Relaxed structures: Ga4AlSb5

One point defect at a time was put into Ga4AlSb5: Sb vacancy (next to 4 Ga); Al-on-Sb antisite (next to 4 Ga). The perfect cell has 30 atoms. Its lattice was held, and the atoms relaxed.

A neutral Sb vacancy (next to 4 Ga) in Ga4AlSb5 (I-4), 30-atom cell, relaxed in r2SCAN (our DFT code):
{"group": "I-4", "cell": {"a": 9.712, "c": 18.425}, "sites": [["Al", "2d", 0, 0.5, 0.75], ["Al", "4f", 0, 0.5, 0.0829], ["Ga", "8g", 0.0913, 0.8237, 0.5753], ["Ga", "8g", 0.0969, 0.7984, 0.916], ["Ga", "8g", 0.1048, 0.7991, 0.2488], ["Sb", "4e", 0, 0, 0.1668], ["Sb", "8g", 0.0949, 0.2961, 0.3344], ["Sb", "8g", 0.0964, 0.2961, 0.664], ["Sb", "8g", 0.1085, 0.3005, 0.9992]]}

A neutral Sb vacancy (next to 4 Ga) in Ga4AlSb5 (I-4), 30-atom cell, relaxed in PBEsol (our DFT code):
{"group": "I-4", "cell": {"a": 9.677, "c": 18.359}, "sites": [["Al", "2c", 0, 0.5, 0.25], ["Al", "4f", 0, 0.5, 0.5823], ["Ga", "8g", 0.088, 0.8327, 0.0729], ["Ga", "8g", 0.0961, 0.7975, 0.4159], ["Ga", "8g", 0.1066, 0.7987, 0.7484], ["Sb", "4e", 0, 0, 0.3332], ["Sb", "8g", 0.0936, 0.2949, 0.8348], ["Sb", "8g", 0.0945, 0.2951, 0.1632], ["Sb", "8g", 0.1122, 0.3008, 0.4984]]}

A neutral Sb vacancy (next to 4 Ga) in Ga4AlSb5 (I-4), 30-atom cell, relaxed in LDA (CP2K):
{"group": "I-4", "cell": {"a": 9.592, "c": 18.197}, "sites": [["Al", "2d", 0, 0.5, 0.75], ["Al", "4f", 0, 0.5, 0.0826], ["Ga", "8g", 0.0885, 0.8308, 0.5729], ["Ga", "8g", 0.0962, 0.798, 0.9158], ["Ga", "8g", 0.1059, 0.7987, 0.2488], ["Sb", "4e", 0, 0, 0.167], ["Sb", "8g", 0.0942, 0.2951, 0.3349], ["Sb", "8g", 0.095, 0.2953, 0.6634], ["Sb", "8g", 0.1111, 0.3008, 0.9987]]}

A neutral Al-on-Sb antisite (next to 4 Ga) in Ga4AlSb5 (I-4), 30-atom cell, relaxed in r2SCAN (our DFT code):
{"group": "I-4", "cell": {"a": 9.712, "c": 18.425}, "sites": [["Al", "2a", 0, 0, 0], ["Al", "2c", 0, 0.5, 0.25], ["Al", "4f", 0, 0.5, 0.5845], ["Ga", "8g", 0.0971, 0.8073, 0.0767], ["Ga", "8g", 0.1002, 0.8008, 0.7509], ["Ga", "8g", 0.1025, 0.8022, 0.4166], ["Sb", "4e", 0, 0, 0.333], ["Sb", "8g", 0.0978, 0.3, 0.4988], ["Sb", "8g", 0.0981, 0.2978, 0.1647], ["Sb", "8g", 0.1019, 0.2964, 0.8337]]}

A neutral Al-on-Sb antisite (next to 4 Ga) in Ga4AlSb5 (I-4), 30-atom cell, relaxed in PBEsol (our DFT code):
{"group": "I-4", "cell": {"a": 9.677, "c": 18.359}, "sites": [["Al", "2a", 0, 0, 0], ["Al", "2c", 0, 0.5, 0.25], ["Al", "4f", 0, 0.5, 0.5848], ["Ga", "8g", 0.0973, 0.8072, 0.0765], ["Ga", "8g", 0.1003, 0.8008, 0.751], ["Ga", "8g", 0.103, 0.8025, 0.4165], ["Sb", "4e", 0, 0, 0.333], ["Sb", "8g", 0.0973, 0.3001, 0.4986], ["Sb", "8g", 0.0978, 0.2976, 0.1645], ["Sb", "8g", 0.1023, 0.2958, 0.8336]]}

A neutral Al-on-Sb antisite (next to 4 Ga) in Ga4AlSb5 (I-4), 30-atom cell, relaxed in LDA (CP2K):
{"group": "I-4", "cell": {"a": 9.592, "c": 18.197}, "sites": [["Al", "2a", 0, 0, 0], ["Al", "2c", 0, 0.5, 0.25], ["Al", "4f", 0, 0.5, 0.5846], ["Ga", "8g", 0.0969, 0.8077, 0.0766], ["Ga", "8g", 0.1002, 0.8007, 0.7509], ["Ga", "8g", 0.1026, 0.8022, 0.4166], ["Sb", "4e", 0, 0, 0.333], ["Sb", "8g", 0.0978, 0.3002, 0.4987], ["Sb", "8g", 0.0978, 0.2977, 0.1647], ["Sb", "8g", 0.102, 0.2961, 0.8337]]}
